Relaxed structures: FeCo2Ni9

In FeCo2Ni9 at 4 GPa, every Fe atom was replaced by Mn or Pt. Each began in the structure of FeCo2Ni9, and the atoms and the lattice relaxed at 4 GPa within its symmetry.

FeCo2Ni9 (P4/mmm), at 4 GPa, spin-polarized, relaxed in r2SCAN (our DFT code):
{"group": "P4/mmm", "cell": {"a": 3.459, "c": 10.546}, "sites": [["Co", "2g", 0, 0, 0.3337], ["Fe", "1a", 0, 0, 0], ["Ni", "1c", 0.5, 0.5, 0], ["Ni", "2e", 0, 0.5, 0.5], ["Ni", "2h", 0.5, 0.5, 0.3336], ["Ni", "4i", 0, 0.5, 0.167]]}

FeCo2Ni9 (P4/mmm), at 4 GPa, spin-polarized, relaxed in MS-B86bl (VASP):
{"group": "P4/mmm", "cell": {"a": 3.461, "c": 10.531}, "sites": [["Co", "2g", 0, 0, 0.3336], ["Fe", "1a", 0, 0, 0], ["Ni", "1c", 0.5, 0.5, 0], ["Ni", "2e", 0, 0.5, 0.5], ["Ni", "2h", 0.5, 0.5, 0.3334], ["Ni", "4i", 0, 0.5, 0.1664]]}

FeCo2Ni9 (P4/mmm), at 4 GPa, spin-polarized, relaxed in HSE06 (our DFT code):
{"group": "P4/mmm", "cell": {"a": 3.463, "c": 10.958}, "sites": [["Co", "2g", 0, 0, 0.3322], ["Fe", "1a", 0, 0, 0], ["Ni", "1c", 0.5, 0.5, 0], ["Ni", "2e", 0, 0.5, 0.5], ["Ni", "2h", 0.5, 0.5, 0.3321], ["Ni", "4i", 0, 0.5, 0.1639]]}

MnCo2Ni9 (P4/mmm), at 4 GPa, spin-polarized, relaxed in PBEsol (our DFT code):
{"group": "P4/mmm", "cell": {"a": 3.456, "c": 10.421}, "sites": [["Co", "2g", 0, 0, 0.3348], ["Mn", "1a", 0, 0, 0], ["Ni", "1c", 0.5, 0.5, 0], ["Ni", "2e", 0, 0.5, 0.5], ["Ni", "2h", 0.5, 0.5, 0.335], ["Ni", "4i", 0, 0.5, 0.1706]]}

MnCo2Ni9 (P4/mmm), at 4 GPa, spin-polarized, relaxed in HSE06 (our DFT code):
{"group": "P4/mmm", "cell": {"a": 3.481, "c": 10.924}, "sites": [["Co", "2g", 0, 0, 0.3327], ["Mn", "1a", 0, 0, 0], ["Ni", "1c", 0.5, 0.5, 0], ["Ni", "2e", 0, 0.5, 0.5], ["Ni", "2h", 0.5, 0.5, 0.3341], ["Ni", "4i", 0, 0.5, 0.1683]]}

PtCo2Ni9 (P4/mmm), at 4 GPa, spin-polarized, relaxed in r2SCAN (our DFT code):
{"group": "P4/mmm", "cell": {"a": 3.553, "c": 10.332}, "sites": [["Co", "2g", 0, 0, 0.3374], ["Ni", "1c", 0.5, 0.5, 0], ["Ni", "2e", 0, 0.5, 0.5], ["Ni", "2h", 0.5, 0.5, 0.338], ["Ni", "4i", 0, 0.5, 0.1779], ["Pt", "1a", 0, 0, 0]]}

PtCo2Ni9 (P4/mmm), at 4 GPa, spin-polarized, relaxed in PBEsol (our DFT code):
{"group": "P4/mmm", "cell": {"a": 3.501, "c": 10.431}, "sites": [["Co", "2g", 0, 0, 0.3366], ["Ni", "1c", 0.5, 0.5, 0], ["Ni", "2e", 0, 0.5, 0.5], ["Ni", "2h", 0.5, 0.5, 0.3385], ["Ni", "4i", 0, 0.5, 0.1773], ["Pt", "1a", 0, 0, 0]]}

PtCo2Ni9 (P4/mmm), at 4 GPa, spin-polarized, relaxed in MS-B86bl (VASP):
{"group": "P4/mmm", "cell": {"a": 3.549, "c": 10.289}, "sites": [["Co", "2g", 0, 0, 0.3376], ["Ni", "1c", 0.5, 0.5, 0], ["Ni", "2e", 0, 0.5, 0.5], ["Ni", "2h", 0.5, 0.5, 0.3375], ["Ni", "4i", 0, 0.5, 0.1769], ["Pt", "1a", 0, 0, 0]]}
